Trigonal Ta5Nb5N12 from first principles

Ta5Nb5N12 was built from Ta5V5N12 (P321; itself made from Ta5N6 by substitution) by replacing V by Nb.

How was it computed?
PBEsol: plane-wave DFT, gave the structure
MACE-MPA-0: machine-learned potential, relaxed for itself

Computing times, on virtual CPUs of a shared Intel Xeon (Granite Rapids) server
Method | k-points | One run
PBEsol | 7×7×3 | 3.1 min on 1 CPU
r2SCAN+rVV10 | 7×7×3 | 1.8 min on 1 CPU
HSE06 | 4×4×2 | 6.4 min on 2 CPUs
MACE-MPA-0 | n/a | under 1 s on 1 CPU
One run is the wall time to compute the 22-atom cell from scratch, at fixed geometry with those k-points, plus any analysis of its bands, orbitals and charges, which differs between methods.

The density of states is a broadened average over interpolated bands, and can be 20% or more from the value at the Fermi level itself. The orbitals' densities at the program's own Fermi level add up to more than the PBEsol density of states. Two such values in three are over 10% too low, and some by half.

Where are the atoms?
Trigonal, P321 (No. 150), with a = 5.176 Å, c = 10.325 Å
N 6g (0.6634, 0.0029, 0.1273), 6g (0.3405, 0.0029, 0.3719)
Nb 3f (0, 0.6751, 1/2), 2d (1/3, 2/3, 0.2501)
Ta 3e (0, 0.3249, 0), 2d (2/3, 1/3, 0.2506)

What is known of its stability?
At 0 K, MACE-MPA-0 finds no imaginary vibration at the zone centre.

What does the calculation predict?
Method | Formation energy (eV/atom) | Volume per atom (Å³) | Bulk modulus (GPa) | Density of states within 0.4 eV of E_F (states/eV per atom)
PBEsol | −1.299 | 10.89 | n/a | 0.28
MACE-MPA-0 | −1.147 | 11.28 | 284 | n/a

It has no band gap in PBEsol, and the states at the Fermi level are mainly Nb d and Ta d.